Computed properties of TlLuTe2 (P63/mmc)

TlLuTe2 was derived from CsLuTe2 (P63/mmc) by replacing Cs by Tl.

Method
Our DFT code relaxed the cell in HSE06, with our DFT code's soft PAW datasets, plane waves to 420 eV, Gaussian smearing of 0.02 eV. A copy was also relaxed with r2SCAN (our DFT code) and r2SCAN+SOC (our DFT code).

Computing times, on virtual CPUs of a shared AMD EPYC server
Method | k-points | One run
HSE06 (our DFT code) | 7×7×2 | 48 s on 4 CPUs
r2SCAN (our DFT code) | 7×7×2 | 42 s on 1 CPU
r2SCAN+SOC (our DFT code) | 7×7×2 | 48 s on 2 CPUs
CAM-B3LYP+SOC (our DFT code) | 4×4×1 | 3.4 min on 4 CPUs
One run is the wall time to compute the 8-atom cell from scratch, at fixed geometry with those k-points, plus any analysis of its bands, orbitals and charges, which differs between methods. Semilocal runs correct the energies, forces and stresses of CAM-B3LYP+SOC (our DFT code) for a coarse k-mesh, and a single run's time leaves them out.

Properties
Band gap (eV): HSE06 gives 0.88, r2SCAN gives 0.67, r2SCAN+SOC gives 0.37
Formation energy (eV/atom): HSE06 gives −1.174, r2SCAN gives −1.172, r2SCAN+SOC gives −1.129
Volume per atom (Å³): HSE06 gives 34.05, r2SCAN gives 33.83, r2SCAN+SOC gives 33.64
Bulk modulus (GPa): HSE06 gives 33, r2SCAN gives 35
Harmonic-mean electron mass (m_e): r2SCAN gives 0.297, r2SCAN+SOC gives 0.348
Harmonic-mean hole mass (m_e): r2SCAN gives 0.23, r2SCAN+SOC gives 0.21

In HSE06 the gap is indirect. CAM-B3LYP typically makes a semiconductor's gap 2.5 eV too wide. The hybrid CAM-B3LYP+SOC in our DFT code disagrees on the band gap, giving 2.75 eV. LDA in the program VASP disagrees on the band gap, giving 0.00 eV.

Stability
At 0 K, PBEsol in our DFT code finds no imaginary vibration at the zone centre.

Structure
The crystal is hexagonal (P63/mmc). Its primitive cell in fractional coordinates:
a, b, c = 4.368, 4.368, 16.485 Å; α, β, γ = 90°, 90°, 120°
Te 0.3333 0.6667 0.6039
Te 0.6667 0.3333 0.3961
Te 0.6667 0.3333 0.1039
Te 0.3333 0.6667 0.8961
Tl 0.3333 0.6667 0.25
Tl 0.6667 0.3333 0.75
Lu 0 0 0
Lu 0 0 0.5

Lu has 6 Te at 3.05 Å; Tl has 6 Te at 3.49 Å.